Relaxed structures: VCrPd6

In VCrPd6, one Pd atom in 24 (next to 4 Cr and 8 Pd) was replaced by Ni, Ag or Cd. All runs used one cell of 32 atoms, in which the atoms and the lattice relaxed.

VCrPd6 (P4/mmm), spin-polarized, relaxed in r2SCAN:
{"group": "P4/mmm", "cell": {"a": 3.885, "c": 7.725}, "sites": [["Cr", "1b", 0, 0, 0.5], ["Pd", "1c", 0.5, 0.5, 0], ["Pd", "1d", 0.5, 0.5, 0.5], ["Pd", "4i", 0, 0.5, 0.2422], ["V", "1a", 0, 0, 0]]}

VCrPd6 (P4/mmm), spin-polarized, relaxed in HSE06 (doubtful):
{"group": "P4/mmm", "cell": {"a": 3.913, "c": 7.741}, "sites": [["Cr", "1b", 0, 0, 0.5], ["Pd", "1c", 0.5, 0.5, 0], ["Pd", "1d", 0.5, 0.5, 0.5], ["Pd", "4i", 0, 0.5, 0.2425], ["V", "1a", 0, 0, 0]]}

Ni substituting for Pd (next to 4 Cr and 8 Pd) in VCrPd6 (P4/mmm), 1 in 24, spin-polarized, relaxed in PBEsol:
{"group": "I4/mmm", "cell": {"a": 7.672, "c": 15.238}, "sites": [["Cr", "8h", 0.2475, 0.2475, 0.5], ["Ni", "2b", 0, 0, 0.5], ["Pd", "2a", 0, 0, 0], ["Pd", "4c", 0, 0.5, 0], ["Pd", "4d", 0, 0.5, 0.25], ["Pd", "4e", 0, 0, 0.2503], ["Pd", "16n", 0, 0.2477, 0.3747], ["Pd", "16n", 0, 0.2503, 0.1276], ["V", "8f", 0.25, 0.25, 0.25]]}

Ni substituting for Pd (next to 4 Cr and 8 Pd) in VCrPd6 (P4/mmm), 1 in 24, spin-polarized, relaxed in r2SCAN (doubtful):
{"group": "I4/mmm", "cell": {"a": 7.744, "c": 15.445}, "sites": [["Cr", "8h", 0.249, 0.249, 0.5], ["Ni", "2b", 0, 0, 0.5], ["Pd", "2a", 0, 0, 0], ["Pd", "4c", 0, 0.5, 0], ["Pd", "4d", 0, 0.5, 0.25], ["Pd", "4e", 0, 0, 0.2507], ["Pd", "16n", 0, 0.2477, 0.375], ["Pd", "16n", 0, 0.2502, 0.128], ["V", "8f", 0.25, 0.25, 0.25]]}

Ag substituting for Pd (next to 4 Cr and 8 Pd) in VCrPd6 (P4/mmm), 1 in 24, spin-polarized, relaxed in PBEsol:
{"group": "I4/mmm", "cell": {"a": 7.71, "c": 15.311}, "sites": [["Ag", "2b", 0, 0, 0.5], ["Cr", "8h", 0.2448, 0.2448, 0], ["Pd", "2a", 0, 0, 0], ["Pd", "4c", 0, 0.5, 0], ["Pd", "4d", 0, 0.5, 0.25], ["Pd", "4e", 0, 0, 0.2511], ["Pd", "16n", 0, 0.2496, 0.1286], ["Pd", "16n", 0, 0.2514, 0.3723], ["V", "8f", 0.25, 0.25, 0.25]]}

Ag substituting for Pd (next to 4 Cr and 8 Pd) in VCrPd6 (P4/mmm), 1 in 24, spin-polarized, relaxed in HSE06 (doubtful):
{"group": "I4/mmm", "cell": {"a": 7.858, "c": 15.447}, "sites": [["Ag", "2b", 0, 0, 0.5], ["Cr", "8h", 0.2443, 0.2443, 0], ["Pd", "2a", 0, 0, 0], ["Pd", "4c", 0, 0.5, 0], ["Pd", "4d", 0, 0.5, 0.25], ["Pd", "4e", 0, 0, 0.2514], ["Pd", "16n", 0, 0.2494, 0.1296], ["Pd", "16n", 0, 0.2515, 0.3719], ["V", "8f", 0.25, 0.25, 0.25]]}

Cd substituting for Pd (next to 4 Cr and 8 Pd) in VCrPd6 (P4/mmm), 1 in 24, spin-polarized, relaxed in PBEsol:
{"group": "I4/mmm", "cell": {"a": 7.737, "c": 15.273}, "sites": [["Cd", "2b", 0, 0, 0.5], ["Cr", "8h", 0.2409, 0.2409, 0], ["Pd", "2a", 0, 0, 0], ["Pd", "4c", 0, 0.5, 0], ["Pd", "4d", 0, 0.5, 0.25], ["Pd", "4e", 0, 0, 0.2518], ["Pd", "16n", 0, 0.2493, 0.129], ["Pd", "16n", 0, 0.2523, 0.3728], ["V", "8f", 0.25, 0.25, 0.25]]}

Cd substituting for Pd (next to 4 Cr and 8 Pd) in VCrPd6 (P4/mmm), 1 in 24, spin-polarized, relaxed in r2SCAN:
{"group": "I4/mmm", "cell": {"a": 7.8, "c": 15.502}, "sites": [["Cd", "2b", 0, 0, 0.5], ["Cr", "8h", 0.2404, 0.2404, 0], ["Pd", "2a", 0, 0, 0], ["Pd", "4c", 0, 0.5, 0], ["Pd", "4d", 0, 0.5, 0.25], ["Pd", "4e", 0, 0, 0.2524], ["Pd", "16n", 0, 0.2491, 0.1296], ["Pd", "16n", 0, 0.2524, 0.3728], ["V", "8f", 0.25, 0.25, 0.25]]}

Cd substituting for Pd (next to 4 Cr and 8 Pd) in VCrPd6 (P4/mmm), 1 in 24, spin-polarized, relaxed in HSE06 (doubtful):
{"group": "I4/mmm", "cell": {"a": 7.882, "c": 15.412}, "sites": [["Cd", "2b", 0, 0, 0.5], ["Cr", "8h", 0.2401, 0.2401, 0], ["Pd", "2a", 0, 0, 0], ["Pd", "4c", 0, 0.5, 0], ["Pd", "4d", 0, 0.5, 0.25], ["Pd", "4e", 0, 0, 0.2525], ["Pd", "16n", 0, 0.249, 0.1302], ["Pd", "16n", 0, 0.2521, 0.3733], ["V", "8f", 0.25, 0.25, 0.25]]}
